Relaxed structures: Hf2Ni3Si4

Biaxial strain was applied to Hf2Ni3Si4 in the (001) plane. Positive strain is tensile. Indices refer to the conventional cell of the ordered crystal (Cmce). The atoms and the rest of the lattice relaxed, so that the only stress is the imposed one.

Hf2Ni3Si4 (Cmce), relaxed in optB88-vdW (CP2K):
{"group": "Cmce", "cell": {"a": 5.219, "b": 13.678, "c": 6.884}, "sites": [["Hf", "8f", 0, 0.1046, 0.4031], ["Ni", "4a", 0, 0, 0], ["Ni", "8e", 0.25, 0.2281, 0.75], ["Si", "8e", 0.25, 0.06, 0.75], ["Si", "8f", 0, 0.1823, 0.0252]]}

Hf2Ni3Si4 (Cmce), +1% biaxial strain in the (001) plane, relaxed in r2SCAN (VASP):
{"group": "Cmce", "cell": {"a": 5.199, "b": 13.704, "c": 6.776}, "sites": [["Hf", "8f", 0, 0.1039, 0.4009], ["Ni", "4a", 0, 0, 0], ["Ni", "8e", 0.25, 0.2292, 0.75], ["Si", "8e", 0.25, 0.0621, 0.75], ["Si", "8f", 0, 0.1811, 0.0219]]}

Hf2Ni3Si4 (Cmce), +1% biaxial strain in the (001) plane, relaxed in PBEsol (VASP):
{"group": "Cmce", "cell": {"a": 5.183, "b": 13.669, "c": 6.771}, "sites": [["Hf", "8f", 0, 0.1039, 0.5986], ["Ni", "4a", 0, 0, 0], ["Ni", "8e", 0.25, 0.229, 0.25], ["Si", "8e", 0.25, 0.0616, 0.25], ["Si", "8f", 0, 0.1814, 0.9772]]}

Hf2Ni3Si4 (Cmce), +1% biaxial strain in the (001) plane, relaxed in optB88-vdW (CP2K):
{"group": "Cmce", "cell": {"a": 5.271, "b": 13.817, "c": 6.835}, "sites": [["Hf", "8f", 0, 0.1045, 0.5981], ["Ni", "4a", 0, 0, 0], ["Ni", "8e", 0.25, 0.2277, 0.25], ["Si", "8e", 0.25, 0.0601, 0.25], ["Si", "8f", 0, 0.1822, 0.9745]]}

Hf2Ni3Si4 (Cmce), +2% biaxial strain in the (001) plane, relaxed in r2SCAN (VASP):
{"group": "Cmce", "cell": {"a": 5.25, "b": 13.84, "c": 6.732}, "sites": [["Hf", "8f", 0, 0.1038, 0.4001], ["Ni", "4a", 0, 0, 0], ["Ni", "8e", 0.25, 0.229, 0.75], ["Si", "8e", 0.25, 0.0622, 0.75], ["Si", "8f", 0, 0.1809, 0.022]]}

Hf2Ni3Si4 (Cmce), +2% biaxial strain in the (001) plane, relaxed in PBEsol (VASP):
{"group": "Cmce", "cell": {"a": 5.234, "b": 13.805, "c": 6.726}, "sites": [["Hf", "8f", 0, 0.1038, 0.5997], ["Ni", "4a", 0, 0, 0], ["Ni", "8e", 0.25, 0.2288, 0.25], ["Si", "8e", 0.25, 0.0618, 0.25], ["Si", "8f", 0, 0.1811, 0.9771]]}

Hf2Ni3Si4 (Cmce), +2% biaxial strain in the (001) plane, relaxed in optB88-vdW (CP2K):
{"group": "Cmce", "cell": {"a": 5.323, "b": 13.954, "c": 6.788}, "sites": [["Hf", "8f", 0, 0.1044, 0.5989], ["Ni", "4a", 0, 0, 0], ["Ni", "8e", 0.25, 0.2273, 0.25], ["Si", "8e", 0.25, 0.0602, 0.25], ["Si", "8f", 0, 0.1822, 0.9743]]}

Hf2Ni3Si4 (Cmce), +3% biaxial strain in the (001) plane, relaxed in r2SCAN (VASP):
{"group": "Cmce", "cell": {"a": 5.301, "b": 13.976, "c": 6.689}, "sites": [["Hf", "8f", 0, 0.1036, 0.3994], ["Ni", "4a", 0, 0, 0], ["Ni", "8e", 0.25, 0.2288, 0.75], ["Si", "8e", 0.25, 0.0623, 0.75], ["Si", "8f", 0, 0.1807, 0.0219]]}

Hf2Ni3Si4 (Cmce), +3% biaxial strain in the (001) plane, relaxed in PBEsol (VASP):
{"group": "Cmce", "cell": {"a": 5.286, "b": 13.94, "c": 6.682}, "sites": [["Hf", "8f", 0, 0.1036, 0.6004], ["Ni", "4a", 0, 0, 0], ["Ni", "8e", 0.25, 0.2286, 0.25], ["Si", "8e", 0.25, 0.0619, 0.25], ["Si", "8f", 0, 0.181, 0.9771]]}

Hf2Ni3Si4 (Cmce), +3% biaxial strain in the (001) plane, relaxed in optB88-vdW (CP2K):
{"group": "Cmce", "cell": {"a": 5.376, "b": 14.091, "c": 6.743}, "sites": [["Hf", "8f", 0, 0.1042, 0.4003], ["Ni", "4a", 0, 0, 0], ["Ni", "8e", 0.25, 0.2269, 0.75], ["Si", "8e", 0.25, 0.0602, 0.75], ["Si", "8f", 0, 0.1823, 0.026]]}

Hf2Ni3Si4 (Cmce), +3% biaxial strain in the (001) plane, other dimensions held, relaxed in r2SCAN (VASP):
{"group": "Cmce", "cell": {"a": 5.301, "b": 13.976, "c": 6.822}, "sites": [["Hf", "8f", 0, 0.1039, 0.4003], ["Ni", "4a", 0, 0, 0], ["Ni", "8e", 0.25, 0.2284, 0.75], ["Si", "8e", 0.25, 0.0618, 0.75], ["Si", "8f", 0, 0.1815, 0.0229]]}

Hf2Ni3Si4 (Cmce), +3% biaxial strain in the (001) plane, other dimensions held, relaxed in PBEsol (VASP):
{"group": "Cmce", "cell": {"a": 5.286, "b": 13.94, "c": 6.819}, "sites": [["Hf", "8f", 0, 0.1039, 0.5993], ["Ni", "4a", 0, 0, 0], ["Ni", "8e", 0.25, 0.2283, 0.25], ["Si", "8e", 0.25, 0.0614, 0.25], ["Si", "8f", 0, 0.1818, 0.9763]]}

Hf2Ni3Si4 (Cmce), +3% biaxial strain in the (001) plane, other dimensions held, relaxed in optB88-vdW (CP2K):
{"group": "Cmce", "cell": {"a": 5.376, "b": 14.091, "c": 6.883}, "sites": [["Hf", "8f", 0, 0.1047, 0.4013], ["Ni", "4a", 0, 0, 0], ["Ni", "8e", 0.25, 0.226, 0.75], ["Si", "8e", 0.25, 0.0593, 0.75], ["Si", "8f", 0, 0.1833, 0.0273]]}
